Crystal record: CaMgSi2P4 (I-4)

This crystal was modelled from MgSiP2 (I-42d) by replacing 50% of the Mg by Ca in an ordered pattern.

How was it computed?
Our DFT code relaxed the cell in r2SCAN, with our DFT code's soft PAW datasets, plane waves to 500 eV, Gaussian smearing of 0.02 eV. That geometry also served for the hybrid HSE06 (Quantum ESPRESSO). A copy was also relaxed with PBEsol (our DFT code).

Computing times, on virtual CPUs of a shared AMD EPYC server
Method | k-points | One run
r2SCAN (our DFT code) | 6×6×6 | 38 s on 1 CPU
PBEsol (our DFT code) | 6×6×6 | 33 s on 1 CPU
r2SCAN (our DFT code, second run) | 6×6×6 | 21 s on 1 CPU
TASK (GPAW) | 6×6×6 | not given
HSE06 (Quantum ESPRESSO) | 3×3×3 | not given
HSE12 (VASP) | 3×3×3 | not given
One run is the wall time to compute the 8-atom cell from scratch, at fixed geometry with those k-points, plus any analysis of its bands, orbitals and charges, which differs between methods.

The cell's proportions changed by 34% as it relaxed. The formation energy's elemental references include orthorhombic P.

What does the calculation predict?
Band gap (eV): r2SCAN gives 1.63, HSE06 gives 2.00, PBEsol gives 1.00
Formation energy (eV/atom): r2SCAN gives −0.611, PBEsol gives −0.515
Volume per atom (Å³): r2SCAN gives 21.24, PBEsol gives 20.53
Mean static permittivity: r2SCAN gives 14.2
Harmonic-mean electron mass (m_e): r2SCAN gives 0.404

In r2SCAN the gap is nearly direct; the valence edge is mainly P p. TASK in the program GPAW disagrees on the harmonic-mean electron mass, giving 0.842 m_e. Local-orbital PBEsol in the program GPAW disagrees on the harmonic-mean electron mass, giving 0.296 m_e.

What is known of its stability?
At 0 K, r2SCAN finds no imaginary vibration at the zone centre, though PBEsol finds it unstable against strain.

Where are the atoms?
The crystal is tetragonal (I-4). Its primitive cell in extended XYZ format, in Å:
8
Lattice="-3.1286 3.1286 4.3403 3.1286 -3.1286 4.3403 3.1286 3.1286 -4.3403" pbc="T T T"
Ca 0 3.129 2.17
Mg 0 0 0
Si 3.129 0 2.17
Si 0 0 4.34
P 1.651 1.17 3.347
P 4.299 1.477 0.993
P 1.477 1.958 -0.993
P -1.17 1.651 5.333